Relaxed structures: Cu2ZnAl2

In Cu2ZnAl2, one Zn atom in 6 was replaced by Mg or Ga. All runs used one cell of 30 atoms, in which the atoms and the lattice relaxed.

Cu2ZnAl2 (P2/c), relaxed in r2SCAN:
{"group": "P2/c", "cell": {"a": 4.075, "b": 8.634, "c": 5.769, "beta": 134.91}, "sites": [["Al", "2f", 0.5, 0.1766, 0.75], ["Al", "2f", 0.5, 0.4981, 0.25], ["Cu", "2e", 0, 0.008, 0.25], ["Cu", "2e", 0, 0.3359, 0.25], ["Zn", "2f", 0.5, 0.1762, 0.25]]}

Cu2ZnAl2 (P2/c), relaxed in PBEsol:
{"group": "P2/c", "cell": {"a": 4.064, "b": 8.617, "c": 5.755, "beta": 134.91}, "sites": [["Al", "2f", 0.5, 0.1768, 0.75], ["Al", "2f", 0.5, 0.4974, 0.25], ["Cu", "2e", 0, 0.0079, 0.25], ["Cu", "2e", 0, 0.3357, 0.25], ["Zn", "2f", 0.5, 0.1762, 0.25]]}

Mg substituting for Zn in Cu2ZnAl2 (P2/c), 1 in 6, relaxed in r2SCAN:
30
Lattice="-4.097 -4.103 0 0 0 -8.6663 4.0942 -8.2031 0" pbc="T T T"
Cu -0.017 -8.139 -8.619
Cu -0.001 -4.102 -8.607
Cu 0.015 -0.065 -8.619
Al 2.046 -8.204 -7.166
Mg -0.002 -10.255 -7.131
Al -2.057 -8.157 -7.142
Zn 0.016 -6.138 -7.129
Al -2.042 -4.15 -7.142
Zn -0.018 -2.066 -7.129
Cu 0 -8.166 -5.729
Cu -0.001 -4.102 -5.748
Cu -0.002 -0.038 -5.729
Al -0.002 -10.255 -4.288
Al -2.041 -8.213 -4.319
Al 2.046 -8.204 -4.32
Al 0.004 -6.135 -4.341
Al -2.057 -4.094 -4.319
Al -0.006 -2.069 -4.341
Cu -2.049 -6.153 -2.923
Cu 2.045 -6.153 -2.895
Cu -2.047 -2.051 -2.895
Al -0.014 -6.125 -1.553
Al 0.012 -2.079 -1.553
Al -0.002 -10.255 -1.5
Zn -2.045 -8.197 -1.534
Zn 2.046 -8.204 -1.52
Zn -2.054 -4.11 -1.534
Cu -2.049 -6.153 -0.079
Cu 2.003 -6.135 -0.095
Cu -2.005 -2.069 -0.095

Mg substituting for Zn in Cu2ZnAl2 (P2/c), 1 in 6, relaxed in PBEsol:
30
Lattice="-4.0874 -4.094 0 0 0 -8.6489 4.0828 -8.1834 0" pbc="T T T"
Cu -0.02 -8.115 -8.605
Cu -0.002 -4.092 -8.59
Cu 0.016 -0.07 -8.605
Al 2.04 -8.184 -7.151
Mg -0.004 -10.231 -7.116
Al -2.052 -8.136 -7.125
Zn 0.016 -6.122 -7.113
Al -2.038 -4.143 -7.125
Zn -0.019 -2.063 -7.113
Cu 0 -8.146 -5.717
Cu -0.002 -4.092 -5.737
Cu -0.003 -0.039 -5.717
Al -0.004 -10.231 -4.284
Al -2.038 -8.195 -4.303
Al 2.04 -8.184 -4.302
Al 0.004 -6.12 -4.339
Al -2.053 -4.084 -4.303
Al -0.007 -2.065 -4.339
Cu -2.045 -6.14 -2.919
Cu 2.04 -6.139 -2.887
Cu -2.043 -2.046 -2.887
Al -0.016 -6.108 -1.554
Al 0.013 -2.077 -1.554
Al -0.004 -10.231 -1.495
Zn -2.04 -8.177 -1.534
Zn 2.04 -8.184 -1.516
Zn -2.05 -4.102 -1.534
Cu -2.045 -6.14 -0.078
Cu 1.993 -6.118 -0.096
Cu -1.997 -2.067 -0.096

Ga substituting for Zn in Cu2ZnAl2 (P2/c), 1 in 6, relaxed in r2SCAN:
30
Lattice="-4.0954 -4.0863 0 0 0 -8.6107 4.0962 -8.1733 0" pbc="T T T"
Cu -0.007 -8.163 -8.552
Cu -4.088 -4.096 -8.552
Cu 0 -4.087 -8.543
Ga 0.001 -10.216 -7.096
Al 2.048 -8.173 -7.099
Al -2.061 -8.135 -7.092
Zn 0.009 -6.13 -7.097
Al -2.034 -4.124 -7.092
Zn -0.008 -2.043 -7.097
Cu 0.003 -12.252 -5.721
Cu -0.002 -8.181 -5.721
Cu 0 -4.087 -5.715
Al 0.001 -10.216 -4.301
Al 2.048 -8.173 -4.285
Al -0.002 -6.131 -4.32
Al -2.043 -4.088 -4.285
Al 2.043 -4.085 -4.285
Al 0.002 -2.042 -4.32
Cu -2.047 -6.13 -2.892
Cu 2.046 -6.132 -2.893
Cu -2.046 -2.041 -2.893
Al 0.001 -10.216 -1.525
Zn 2.048 -8.173 -1.511
Al 0.002 -6.121 -1.52
Zn -2.041 -4.086 -1.52
Zn 2.042 -4.087 -1.52
Al -0.001 -2.052 -1.52
Cu -2.047 -6.13 -0.077
Cu 2.056 -6.122 -0.058
Cu -2.055 -2.051 -0.058

Ga substituting for Zn in Cu2ZnAl2 (P2/c), 1 in 6, relaxed in PBEsol:
30
Lattice="-4.0837 -4.0742 0 0 0 -8.5936 4.0897 -8.1545 0" pbc="T T T"
Cu -0.006 -8.142 -8.537
Cu -4.074 -4.085 -8.537
Cu 0.002 -4.076 -8.528
Ga 0.005 -10.191 -7.082
Al 2.047 -8.153 -7.084
Al -2.054 -8.107 -7.075
Zn 0.015 -6.115 -7.082
Al -2.026 -4.12 -7.075
Zn -0.011 -2.038 -7.082
Cu 0.009 -12.221 -5.71
Cu 0.001 -8.16 -5.71
Cu 0.002 -4.076 -5.704
Al 0.005 -10.191 -4.296
Al 2.047 -8.153 -4.271
Al 0 -6.116 -4.318
Al -2.036 -4.075 -4.27
Al 2.04 -4.077 -4.27
Al 0.004 -2.037 -4.318
Cu -2.04 -6.113 -2.885
Cu 2.043 -6.119 -2.886
Cu -2.039 -2.034 -2.886
Al 0.005 -10.191 -1.524
Zn 2.047 -8.153 -1.506
Al 0.004 -6.105 -1.519
Zn -2.034 -4.075 -1.518
Zn 2.038 -4.077 -1.518
Al 0 -2.048 -1.519
Cu -2.04 -6.113 -0.078
Cu 2.053 -6.105 -0.057
Cu -2.049 -2.047 -0.057
